Computed properties of Au2ZnGeTe4 (I-42m)

Au2ZnGeTe4 was modelled from Cu2ZnGeTe4 (I-42m) by replacing Cu by Au.

We optimised the atoms and lattice with plane-wave r2SCAN in our DFT code, keeping the symmetry. For comparison we relaxed it with the hybrid HSE06 (our DFT code), PBEsol (our DFT code) and the machine-learned potential MACE-MPA-0.

Computing times, on virtual CPUs of a shared AMD EPYC server
Method | k-points | One run
r2SCAN (our DFT code) | 8×8×8 | 2.7 min on 1 CPU
PBEsol (our DFT code) | 8×8×8 | 2 min on 1 CPU
rSCAN (VASP) | 8×8×8 | not given
TASK (VASP) | 8×8×8 | not given
HSE06 (our DFT code) | 8×8×8 | 86 s on 16 CPUs
MACE-MPA-0 | n/a | under 1 s on 1 CPU
One run is the wall time to compute the 8-atom cell from scratch, at fixed geometry with those k-points, plus any analysis of its bands, orbitals and charges, which differs between methods.

HSE06 tends to make a metal's bands too wide and its moments too large, so a GGA is often nearer to measurement. The density of states is a broadened average over interpolated bands, and can be 20% or more from the value at the Fermi level itself.

data_Au2ZnGeTe4
_symmetry_space_group_name_H-M 'I-42m'
_symmetry_Int_Tables_number 121
_cell_length_a 6.191
_cell_length_b 6.191
_cell_length_c 12.561
_cell_angle_alpha 90
_cell_angle_beta 90
_cell_angle_gamma 90
loop_
_atom_site_label
_atom_site_fract_x
_atom_site_fract_y
_atom_site_fract_z
Au1 0 0.5 0.25
Zn1 0 0 0
Ge1 0 0 0.5
Te1 0.2515 0.2515 0.1229

Property | r2SCAN | HSE06 | PBEsol | MACE-MPA-0
Formation energy (eV/atom) | −0.136 | −0.191 | −0.068 | −0.159
Volume per atom (Å³) | 30.09 | 30.14 | 29.50 | 31.30
Bulk modulus (GPa) | n/a | n/a | 54 | 40
Density of states at E_F (states/eV per atom) | 0.14 | 0.02 | 0.23 | n/a
Shear modulus (GPa) | n/a | n/a | 16 | 9
Debye temperature from elasticity (K) | n/a | n/a | 160 | 119
Highest phonon at Γ (cm⁻¹) | 209 | n/a | 204 | 170

It has no band gap in r2SCAN. It has none in HSE06 either. Local-orbital PBEsol in the program SIESTA disagrees on the formation energy, giving 0.061 eV/atom.

At 0 K, r2SCAN finds no imaginary vibration at the zone centre.